Relaxed structures: Li

A uniaxial stress strained pure Li along [0001]. Positive strain is tensile. The atoms and the rest of the lattice relaxed, so that the only stress is the imposed one.

Li (P63/mmc), relaxed in revPBE+D3(BJ) (VASP) (doubtful: the k-mesh, or the interpolation on it, may be too coarse):
{"group": "P6_3/mmc", "cell": {"a": 2.87, "c": 4.819}, "sites": [["Li", "2c", "1/3", "2/3", 0.25]]}

Li (P63/mmc), -3% uniaxial strain along [0001], relaxed in PBEsol (our DFT code) (doubtful: the k-mesh, or the interpolation on it, may be too coarse):
{"group": "P6_3/mmc", "cell": {"a": 3.06, "c": 4.925}, "sites": [["Li", "2c", "1/3", "2/3", 0.25]]}

Li (P63/mmc), -3% uniaxial strain along [0001], relaxed in revPBE+D3(BJ) (VASP) (doubtful: the k-mesh, or the interpolation on it, may be too coarse):
{"group": "P6_3/mmc", "cell": {"a": 2.898, "c": 4.676}, "sites": [["Li", "2c", "1/3", "2/3", 0.25]]}

Li (P63/mmc), -3% uniaxial strain along [0001], relaxed in r2SCAN (our DFT code) (doubtful: the k-mesh, or the interpolation on it, may be too coarse):
{"group": "P6_3/mmc", "cell": {"a": 3.099, "c": 4.983}, "sites": [["Li", "2c", "1/3", "2/3", 0.25]]}

Li (P63/mmc), -3% uniaxial strain along [0001], relaxed in PBE (SIESTA) (doubtful: the k-mesh, or the interpolation on it, may be too coarse):
{"group": "P6_3/mmc", "cell": {"a": 3.049, "c": 4.91}, "sites": [["Li", "2c", "1/3", "2/3", 0.25]]}

Li (P63/mmc), -1.5% uniaxial strain along [0001], relaxed in PBEsol (our DFT code) (doubtful: the k-mesh, or the interpolation on it, may be too coarse):
{"group": "P6_3/mmc", "cell": {"a": 3.042, "c": 5.001}, "sites": [["Li", "2c", "1/3", "2/3", 0.25]]}

Li (P63/mmc), -1.5% uniaxial strain along [0001], relaxed in revPBE+D3(BJ) (VASP) (doubtful: the k-mesh, or the interpolation on it, may be too coarse):
{"group": "P6_3/mmc", "cell": {"a": 2.875, "c": 4.748}, "sites": [["Li", "2c", "1/3", "2/3", 0.25]]}

Li (P63/mmc), -1.5% uniaxial strain along [0001], relaxed in r2SCAN (our DFT code) (doubtful: the k-mesh, or the interpolation on it, may be too coarse):
{"group": "P6_3/mmc", "cell": {"a": 3.082, "c": 5.06}, "sites": [["Li", "2c", "1/3", "2/3", 0.25]]}

Li (P63/mmc), -1.5% uniaxial strain along [0001], relaxed in PBE (SIESTA) (doubtful: the k-mesh, or the interpolation on it, may be too coarse):
{"group": "P6_3/mmc", "cell": {"a": 3.035, "c": 4.986}, "sites": [["Li", "2c", "1/3", "2/3", 0.25]]}

Li (P63/mmc), +1.5% uniaxial strain along [0001], relaxed in PBEsol (our DFT code) (doubtful: the k-mesh, or the interpolation on it, may be too coarse):
{"group": "P6_3/mmc", "cell": {"a": 3.03, "c": 5.153}, "sites": [["Li", "2c", "1/3", "2/3", 0.25]]}

Li (P63/mmc), +1.5% uniaxial strain along [0001], relaxed in revPBE+D3(BJ) (VASP) (doubtful: the k-mesh, or the interpolation on it, may be too coarse):
{"group": "P6_3/mmc", "cell": {"a": 2.869, "c": 4.892}, "sites": [["Li", "2c", "1/3", "2/3", 0.25]]}

Li (P63/mmc), +1.5% uniaxial strain along [0001], relaxed in r2SCAN (our DFT code) (doubtful: the k-mesh, or the interpolation on it, may be too coarse):
{"group": "P6_3/mmc", "cell": {"a": 3.069, "c": 5.214}, "sites": [["Li", "2c", "1/3", "2/3", 0.25]]}

Li (P63/mmc), +1.5% uniaxial strain along [0001], relaxed in PBE (SIESTA) (doubtful: the k-mesh, or the interpolation on it, may be too coarse):
{"group": "P6_3/mmc", "cell": {"a": 3.027, "c": 5.138}, "sites": [["Li", "2c", "1/3", "2/3", 0.25]]}

Li (P63/mmc), +3% uniaxial strain along [0001], relaxed in PBEsol (our DFT code) (doubtful: the k-mesh, or the interpolation on it, may be too coarse):
{"group": "P6_3/mmc", "cell": {"a": 3.028, "c": 5.23}, "sites": [["Li", "2c", "1/3", "2/3", 0.25]]}

Li (P63/mmc), +3% uniaxial strain along [0001], relaxed in revPBE+D3(BJ) (VASP) (doubtful: the k-mesh, or the interpolation on it, may be too coarse):
{"group": "P6_3/mmc", "cell": {"a": 2.864, "c": 4.965}, "sites": [["Li", "2c", "1/3", "2/3", 0.25]]}

Li (P63/mmc), +3% uniaxial strain along [0001], relaxed in r2SCAN (our DFT code) (doubtful: the k-mesh, or the interpolation on it, may be too coarse):
{"group": "P6_3/mmc", "cell": {"a": 3.067, "c": 5.291}, "sites": [["Li", "2c", "1/3", "2/3", 0.25]]}

Li (P63/mmc), +3% uniaxial strain along [0001], relaxed in PBE (SIESTA) (doubtful: the k-mesh, or the interpolation on it, may be too coarse):
{"group": "P6_3/mmc", "cell": {"a": 3.026, "c": 5.214}, "sites": [["Li", "2c", "1/3", "2/3", 0.25]]}

Li (P63/mmc), +3% uniaxial strain along [0001], other dimensions held, relaxed in PBEsol (our DFT code) (doubtful: the k-mesh, or the interpolation on it, may be too coarse):
{"group": "P6_3/mmc", "cell": {"a": 3.033, "c": 5.23}, "sites": [["Li", "2c", "1/3", "2/3", 0.25]]}

Li (P63/mmc), +3% uniaxial strain along [0001], other dimensions held, relaxed in revPBE+D3(BJ) (VASP) (doubtful: the k-mesh, or the interpolation on it, may be too coarse):
{"group": "P6_3/mmc", "cell": {"a": 2.87, "c": 4.965}, "sites": [["Li", "2c", "1/3", "2/3", 0.25]]}

Li (P63/mmc), +3% uniaxial strain along [0001], other dimensions held, relaxed in r2SCAN (our DFT code) (doubtful: the k-mesh, or the interpolation on it, may be too coarse):
{"group": "P6_3/mmc", "cell": {"a": 3.073, "c": 5.291}, "sites": [["Li", "2c", "1/3", "2/3", 0.25]]}

Li (P63/mmc), +3% uniaxial strain along [0001], other dimensions held, relaxed in PBE (SIESTA) (doubtful: the k-mesh, or the interpolation on it, may be too coarse):
{"group": "P6_3/mmc", "cell": {"a": 3.028, "c": 5.214}, "sites": [["Li", "2c", "1/3", "2/3", 0.25]]}
